Relaxed structures: WRh5

One point defect at a time was put into WRh5: W-on-Rh antisite (next to 10 Rh and 2 W); Rh-on-W antisite. The perfect cell has 36 atoms. Its lattice was held, and the atoms relaxed.

A neutral W-on-Rh antisite (next to 10 Rh and 2 W) in WRh5 (P-62m), 36-atom cell, relaxed in r2SCAN:
{"group": "Amm2", "cell": {"a": 8.685, "b": 8.171, "c": 14.153}, "sites": [["Rh", "2a", 0, 0, 0.2212], ["Rh", "2a", 0, 0, 0.5542], ["Rh", "2b", 0.5, 0, 0.2221], ["Rh", "2b", 0.5, 0, 0.5547], ["Rh", "2b", 0.5, 0, 0.8877], ["Rh", "4d", 0, 0.1657, 0.0528], ["Rh", "4d", 0, 0.1668, 0.7231], ["Rh", "4d", 0, 0.1705, 0.3896], ["Rh", "4e", 0.5, 0.1676, 0.723], ["Rh", "4e", 0.5, 0.1678, 0.3893], ["Rh", "4e", 0.5, 0.1694, 0.0574], ["Rh", "8f", 0.2487, 0.1676, 0.1674], ["Rh", "8f", 0.2489, 0.1649, 0.8335], ["Rh", "8f", 0.2502, 0.167, 0.4997], ["W", "2a", 0, 0, 0.8851], ["W", "4c", 0.2492, 0, 0.3331], ["W", "4c", 0.2492, 0, 0.666], ["W", "4c", 0.2555, 0, 0.0024]]}

A neutral W-on-Rh antisite (next to 10 Rh and 2 W) in WRh5 (P-62m), 36-atom cell, relaxed in PBEsol:
{"group": "Amm2", "cell": {"a": 8.648, "b": 8.134, "c": 14.088}, "sites": [["Rh", "2a", 0, 0, 0.2219], ["Rh", "2a", 0, 0, 0.5545], ["Rh", "2a", 0, 0, 0.8876], ["Rh", "2b", 0.5, 0, 0.2211], ["Rh", "2b", 0.5, 0, 0.5541], ["Rh", "4d", 0, 0.1678, 0.723], ["Rh", "4d", 0, 0.168, 0.3894], ["Rh", "4d", 0, 0.1696, 0.0574], ["Rh", "4e", 0.5, 0.166, 0.0531], ["Rh", "4e", 0.5, 0.1672, 0.723], ["Rh", "4e", 0.5, 0.1703, 0.3896], ["Rh", "8f", 0.2499, 0.1671, 0.4997], ["Rh", "8f", 0.2509, 0.1652, 0.8334], ["Rh", "8f", 0.2511, 0.1675, 0.1673], ["W", "2b", 0.5, 0, 0.8851], ["W", "4c", 0.2447, 0, 0.0024], ["W", "4c", 0.2507, 0, 0.3332], ["W", "4c", 0.2508, 0, 0.666]]}

A neutral Rh-on-W antisite in WRh5 (P-62m), 36-atom cell, relaxed in r2SCAN:
{"group": "P-6m2", "cell": {"a": 8.171, "c": 8.685}, "sites": [["Rh", "1a", 0, 0, 0], ["Rh", "6l", 0.3372, 0.0005, 0], ["Rh", "6m", 0.0003, 0.3332, 0.5], ["Rh", "6n", 0.2212, 0.4424, 0.2503], ["Rh", "6n", 0.2214, 0.1107, 0.2522], ["Rh", "6n", 0.5552, 0.1104, 0.2505], ["W", "1b", 0, 0, 0.5], ["W", "1c", "1/3", "2/3", 0], ["W", "1d", "1/3", "2/3", 0.5], ["W", "1e", "2/3", "1/3", 0], ["W", "1f", "2/3", "1/3", 0.5]]}

A neutral Rh-on-W antisite in WRh5 (P-62m), 36-atom cell, relaxed in PBEsol:
{"group": "P-6m2", "cell": {"a": 8.134, "c": 8.648}, "sites": [["Rh", "1a", 0, 0, 0], ["Rh", "6l", 0.0005, 0.3365, 0], ["Rh", "6m", 0.3331, 0.0003, 0.5], ["Rh", "6n", 0.1099, 0.555, 0.2504], ["Rh", "6n", 0.111, 0.222, 0.2518], ["Rh", "6n", 0.4422, 0.2211, 0.2504], ["W", "1b", 0, 0, 0.5], ["W", "1c", "1/3", "2/3", 0], ["W", "1d", "1/3", "2/3", 0.5], ["W", "1e", "2/3", "1/3", 0], ["W", "1f", "2/3", "1/3", 0.5]]}
